Relaxed structures: BaFe2HfO6

In BaFe2HfO6, every Hf atom was replaced by Ti or Zr. Each began in the structure of BaFe2HfO6, and the atoms and the lattice relaxed within its symmetry.

BaFe2TiO6 (R3), held on the lattice of BaFe2HfO6, spin-polarized, relaxed in PBEsol (VASP):
{"group": "R3", "cell": {"a": 5.416, "c": 14.261}, "sites": [["Ba", "3a", 0, 0, 0.5106], ["Fe", "3a", 0, 0, 0.2589], ["Fe", "3a", 0, 0, 0.7521], ["O", "9b", 0.0172, 0.344, 0.9947], ["O", "9b", 0.1504, 0.7926, 0.8151], ["Ti", "3a", 0, 0, 0.0488]]}
